Triclinic HfTiZr2O2 from first principles

HfTiZr2O2 was built from HfZrO (P3m1) by replacing 50% of the Hf by Ti in an ordered pattern, then rearranging the Zr and Hf atoms into a pattern of space group P1.

How was it computed?
r2SCAN: meta-GGA DFT (our DFT code), gave the structure
HSE06: hybrid DFT (our DFT code), at the r2SCAN geometry

Computing times, on virtual CPUs of a shared AMD EPYC server
Method | k-points | One run
r2SCAN (our DFT code) | 6×6×6 | 2.6 min on 2 CPUs
r2SCAN (GPAW) | 6×6×6 | not given
r2SCAN (our DFT code, second run) | 6×6×6 | 2.7 min on 2 CPUs
HSE06 (our DFT code) | 6×6×6 | 5.7 min on 8 CPUs
PBEsol+DMFT (w2dynamics) | 6×6×6 | not given
One run is the wall time to compute the 12-atom cell from scratch, at fixed geometry with those k-points, plus any analysis of its bands, orbitals and charges, which differs between methods. DMFT's k-points and times are for primitive cells, which can have fewer atoms, and one run covers its bands and all the iterations of its loop.

HSE06 tends to make a metal's bands too wide and its moments too large, so a GGA is often nearer to measurement. The density of states is a broadened average over interpolated bands, and can be 20% or more from the value at the Fermi level itself. The k-mesh alone can make changes of about 3% in the density of states, so its trend here is hardly resolved.

What does the calculation predict?
Method | Formation energy (eV/atom) | Volume per atom (Å³) | Density of states within 0.4 eV of E_F (states/eV per atom)
r2SCAN | −1.881 | 14.93 | 0.33
HSE06 | n/a | n/a | 0.25

It has no band gap in r2SCAN, and the states at the Fermi level are mainly Zr d and Ti d. It has none in HSE06 either. Dynamical mean-field theory (PBEsol+DMFT in w2dynamics; U = 4.6 eV and J = 0.57 eV on Ti d; a static U of 8 eV on O p) describes the paramagnet at 600 K. Such results depend on U and J, and some true Mott insulators stay metals. The paramagnet is a Fermi liquid. It has a mass enhancement of 1.1 and no large unscreened d moment.

What is known of its stability?
At 0 K, the machine-learned potential MACE-MPA-0 finds no imaginary vibration at the zone centre. In r2SCAN another ordering, of space group Cm, lies 3 meV/atom lower.

Where are the atoms?
data_HfTiZr2O2
_symmetry_space_group_name_H-M 'P1'
_symmetry_Int_Tables_number 1
_cell_length_a 6.012
_cell_length_b 6.013
_cell_length_c 6.367
_cell_angle_alpha 105.24
_cell_angle_beta 105.46
_cell_angle_gamma 116.03
loop_
_atom_site_label
_atom_site_fract_x
_atom_site_fract_y
_atom_site_fract_z
O1 0.5241 0.7783 0.3117
O2 0.0347 0.2907 0.3162
O3 0.0556 0.3073 0.8544
O4 0.5449 0.7946 0.8483
Zr1 0.5676 0.0969 0.1642
Hf1 0.0651 0.5982 0.1635
Zr2 0.5774 0.0911 0.6685
Hf2 0.0758 0.594 0.6696
Ti1 0.0008 0.996 0.9978
Ti2 0.5015 0.4982 0.9987
Zr3 0.0009 0.0016 0.5034
Zr4 0.5024 0.5024 0.5037